Ir2Pd3 (Immm)

The starting structure is that of Pd (Fm-3m), with 2/5 of the Pd replaced by Ir in one ordered arrangement.

Method
PBEsol: plane-wave DFT (VASP), gave the structure
PET-OMat-S: machine-learned potential, relaxed for itself

Computing times, on virtual CPUs of a shared server
Method | k-points | One run
PBEsol (VASP) | 14×14×14 | 3.6 min on 2 CPUs
PET-OMat-S | n/a | under 1 s on 1 CPU
One run is the wall time to compute the 5-atom cell from scratch, at fixed geometry with those k-points, plus any analysis of its bands, orbitals and charges, which differs between methods.

The density of states is a broadened average over interpolated bands, and can be 20% or more from the value at the Fermi level itself.

Structure
data_Ir2Pd3
_symmetry_space_group_name_H-M 'Immm'
_symmetry_Int_Tables_number 71
_cell_length_a 2.727
_cell_length_b 3.863
_cell_length_c 13.556
_cell_angle_alpha 90
_cell_angle_beta 90
_cell_angle_gamma 90
loop_
_atom_site_label
_atom_site_fract_x
_atom_site_fract_y
_atom_site_fract_z
Pd1 0 0 0.1997
Pd2 0 0 0
Ir1 0 0 0.4029

Properties
Method | Formation energy (eV/atom) | Volume per atom (Å³) | Bulk modulus (GPa) | Density of states at E_F (states/eV per atom)
PBEsol | 0.145 | 14.28 | n/a | 1.36
PET-OMat-S | 0.141 | 14.88 | 220 | n/a

It has no band gap in PBEsol, and the states at the Fermi level are mainly Ir d and Pd d.

Stability
At 0 K, PET-OMat-S finds no imaginary vibration in a supercell of 40 atoms. In PBEsol it is unstable against its elements.